Ag2AlGaS3Te (P1)

This crystal was built from Ag2Al2S3Te (C2) by replacing 50% of the Al by Ga in an ordered pattern.

Method
The geometry is from r2SCAN (our DFT code, 500 eV cutoff). Values from the hybrid HSE06 (VASP) and PBEsol (our DFT code) follow a separate relaxation.

Computing times, on virtual CPUs of a shared AMD EPYC server
Method | k-points | One run
r2SCAN (our DFT code) | 5×5×5 | 2.5 min on 1 CPU
PBEsol (our DFT code) | 5×5×5 | 88 s on 1 CPU
r2SCAN+D4 (our DFT code) | 5×5×5 | 89 s on 1 CPU
r2SCAN0 (our DFT code) | 3×3×3 | 2.3 min on 1 CPU
HSE06 (VASP) | 3×3×3 | not given
One run is the wall time to compute the 8-atom cell from scratch, at fixed geometry with those k-points, plus any analysis of its bands, orbitals and charges, which differs between methods. Semilocal runs correct the energies, forces and stresses of r2SCAN0 (our DFT code) and HSE06 (VASP) for a coarse k-mesh, and a single run's time leaves them out.

Spin-orbit coupling is left out of the properties listed below, though the crystal holds Te. The formation energy's elemental references include the S8 molecule. The HSE06 k-mesh is coarse, which can put its gap about 0.05 eV off.

Structure
The crystal is triclinic, P1 (No. 1), with a = 5.796 Å, b = 6.038 Å, c = 6.687 Å, α = 65.3°, β = 64.5°, γ = 89.9°. Its sites are Ga (0.587, 0.391, 0.743); Al (0.323, 0.601, 0.263); S (0.252, 0.504, 0.999), (0.964, 0.700, 0.499), (0.466, 0.299, 0.496); Ag (0.140, 0.877, 0.712), (0.866, 0.131, 0.282); Te (0.699, 0.997, 0.006).

Stability
At 0 K, r2SCAN finds no imaginary vibration at the zone centre, though PBEsol finds a vibration that is very soft or unstable.

Properties
Property | Method and value
Band gap (eV) | r2SCAN gives 1.74, HSE06 gives 2.31, PBEsol gives 1.11
Formation energy (eV/atom) | r2SCAN gives −0.666, HSE06 gives −0.656, PBEsol gives −0.526
Volume per atom (Å³) | r2SCAN gives 23.42, HSE06 gives 23.62, PBEsol gives 22.77
Mean static permittivity | r2SCAN gives 9.2
Bulk modulus (GPa) | PBEsol gives 61

In r2SCAN the gap is direct; the valence edge is mainly S p and Ag d. r2SCAN0 typically makes a semiconductor's gap 0.7 eV too wide. The hybrid r2SCAN0 in our DFT code disagrees on the band gap, giving 3.35 eV.